Crystal record: SrEu2Cd8Sn3 (Pnnm)

The starting structure is that of Sr3Au8Sn3 (Pnnm), with the Sr on one of its sites replaced by Eu, and Au replaced by Cd.

VASP relaxed the atoms and the lattice in PBE+U, with PBE PAW potentials (Sr_sv, Cd, Sn_d, Eu), a 520 eV cutoff, Gaussian smearing of 0.1 eV, U = 6 eV on Eu f and 3×2×6 k-points along the computed cell's own vectors. The spins are collinear and spin–orbit coupling is left out, so no moment has an orbital part. An atom's moment is the part within a sphere round it, so the atoms' moments needn't add up to the cell's. In a test, a search of spin orders like the one below ended with antiparallel spins for three in four known antiferromagnets, and with parallel ones for seven in eight ferromagnets.

Computing times, on virtual CPUs of a shared server
Method | k-points | Work | Runs | Total CPU time
PBE+U (VASP) | 3×2×6 | 1 cell of 28 atoms, relaxed | 8 | 55 h
A total includes any relaxation, mostly from another method's geometry, and further runs for band edges, spin states, other properties or references, whose cells and meshes can differ.

The PBE+U formation energy is against the pure elements, each relaxed by the same method, and has no fitted corrections. In a test on known compounds, such values lay typically 0.05 eV per atom from measured enthalpies, and over 0.18 in one case of ten. It doesn't show whether the crystal is stable against other compounds.

The crystal is orthorhombic (Pnnm). Its 28-atom cell in fractional coordinates:
a, b, c = 11.017, 14.293, 4.859 Å; α, β, γ = 90°, 90°, 90°
Sr 0.5 0 0.5
Sr 0 0.5 0
Cd 0.6961 0.4961 0.5
Cd 0.3039 0.5039 0.5
Cd 0.1961 0.0039 0
Cd 0.8039 0.9961 0
Cd 0.7836 0.1458 0.5
Cd 0.2164 0.8542 0.5
Cd 0.2836 0.3542 0
Cd 0.7164 0.6458 0
Cd 0.7762 0.8588 0.5
Cd 0.2238 0.1412 0.5
Cd 0.2762 0.6412 0
Cd 0.7238 0.3588 0
Cd 0.8661 0.3386 0.5
Cd 0.1339 0.6614 0.5
Cd 0.3661 0.1614 0
Cd 0.6339 0.8386 0
Sn 0.1295 0.3414 0.5
Sn 0.8705 0.6586 0.5
Sn 0.6295 0.1586 0
Sn 0.3705 0.8414 0
Sn 0.5 0.5 0
Sn 0 0 0.5
Eu 0.5008 0.3051 0.5
Eu 0.4992 0.6949 0.5
Eu 0.0008 0.1949 0
Eu 0.9992 0.8051 0

Spin moments in μB, in the same order of atoms:
PBE+U: 0.00 0.00 0.00 0.00 0.00 0.00 0.00 0.00 0.00 0.00 0.00 0.00 0.00 0.00 0.00 0.00 0.00 0.00 0.00 0.00 0.00 0.00 0.00 0.00 6.75 −6.75 −6.75 6.75

Net spin moment of the 28-atom cell: PBE+U gives 0.00 μB
Formation energy: PBE+U gives −0.336 eV/atom
Volume: PBE+U gives 27.32 Å³ per atom

In PBE+U the state given has antiparallel spins that cancel, and no gap or one of under 0.1 eV. Its spins started with sizes of 7 μB on Eu. The crystal was first relaxed from a start with parallel spins, and two other patterns of signs were then tried at that geometry. The lower lay 1 meV per atom of Eu below the first state, so it was relaxed in its turn and is the one given. The first had parallel spins, with a net moment of 28.47 μB for this cell. So small a difference leaves the true order open. The relaxation kept the symmetry of the atoms and their starting spins. Any distortions of under 0.02 Å were then averaged out.